Computed properties of Ti3VRu4 (P4/mmm)

Ti3VRu4 was built from Ti3VFe4 (P4/mmm) by replacing Fe by Ru.

Method
We optimised the atoms and lattice with plane-wave PBEsol in GPAW, keeping the symmetry. For comparison we relaxed it with the machine-learned potential MACE-MPA-0.

Computing times, on virtual CPUs of a shared Intel Xeon server
Method | k-points | One run
PBEsol (GPAW) | 14×14×4 | 3 min on 8 CPUs
r2SCAN (VASP) | 14×14×4 | not given
RPA@r2SCAN (VASP) | n/a | not given
MACE-MPA-0 | n/a | under 1 s on 1 CPU
One run is the wall time to compute the 8-atom cell from scratch, at fixed geometry with those k-points, plus any analysis of its bands, orbitals and charges, which differs between methods. The RPA's time for a cell covers about twenty starts of its program, on the primitive cell and several k-meshes, which count as one run.

The density of states is a broadened average over interpolated bands, and can be 20% or more from the value at the Fermi level itself.

Properties
Method | Formation energy (eV/atom) | Volume per atom (Å³) | Bulk modulus (GPa) | Density of states at E_F (states/eV per atom)
PBEsol | −0.603 | 13.89 | n/a | 0.58
MACE-MPA-0 | −0.633 | 14.34 | 240 | n/a

It has no band gap in PBEsol, and the states at the Fermi level are mainly V d, Ru d and Ti d.

Stability
At 0 K, MACE-MPA-0 finds no imaginary vibration in a supercell of 32 atoms. The RPA's numerical error is about 5 meV per atom in a crystal with a clear gap and 15 in one without, or at times three times that, so it doesn't resolve smaller differences. In RPA@r2SCAN (VASP), at the PBEsol geometry and so with some strain energy, this crystal's formation energy from the elements is −0.633 eV/atom.

Structure
{"space_group": "P4/mmm (No. 123)", "abc_angstrom": [3.027, 3.027, 12.131], "angles": [90, 90, 90], "sites": [["Ti", "1a", 0, 0, 0], ["Ti", "2g", 0, 0, 0.2513], ["V", "1b", 0, 0, 0.5], ["Ru", "2h", 0.5, 0.5, 0.1264], ["Ru", "2h", 0.5, 0.5, 0.3781]]}